Tetragonal Pt4CuAuIn2 from first principles

This crystal was built from Pt2CuIn (I4/mmm) by making a 2 + 2 superlattice of Cu and Au (001) planes.

We optimised the atoms and lattice with plane-wave r2SCAN in VASP, keeping the symmetry. For comparison we relaxed it with PBEsol (Quantum ESPRESSO) and the machine-learned potential SevenNet-l3i5.

Computing times, on virtual CPUs of a shared Intel Xeon server
Method | k-points | One run
r2SCAN (VASP) | 7×7×2 | not given
PBEsol (Quantum ESPRESSO) | 7×7×2 | 7.1 min on 8 CPUs
TM (VASP) | 7×7×2 | not given
SevenNet-l3i5 | n/a | under 1 s on 1 CPU
One run is the wall time to compute the 16-atom cell from scratch, at fixed geometry with those k-points, plus any analysis of its bands, orbitals and charges, which differs between methods.

The density of states is a broadened average over interpolated bands, and can be 20% or more from the value at the Fermi level itself.

The crystal is tetragonal, P4/nmm (No. 129, origin choice 1), with a = 4.114 Å, c = 15.288 Å. Its sites are Au 2c (0, 1/2, 0.3704); Cu 2c (1/2, 0, 0.1209); In 2c (1/2, 0, 0.3709), 2c (0, 1/2, 0.1205); Pt 2b (0, 0, 1/2), 2a (0, 0, 0), 4f (0, 0, 0.2399).

At 0 K, SevenNet-l3i5 finds no imaginary vibration in a supercell of 64 atoms.

Property | Method and value
Formation energy (eV/atom) | r2SCAN gives −0.389, PBEsol gives −0.340, SevenNet-l3i5 gives −0.359
Volume per atom (Å³) | r2SCAN gives 16.17, PBEsol gives 15.78, SevenNet-l3i5 gives 16.57
Bulk modulus (GPa) | SevenNet-l3i5 gives 169
Density of states within 0.4 eV of E_F (states/eV per atom) | r2SCAN gives 0.29, PBEsol gives 0.31

It has no band gap in r2SCAN.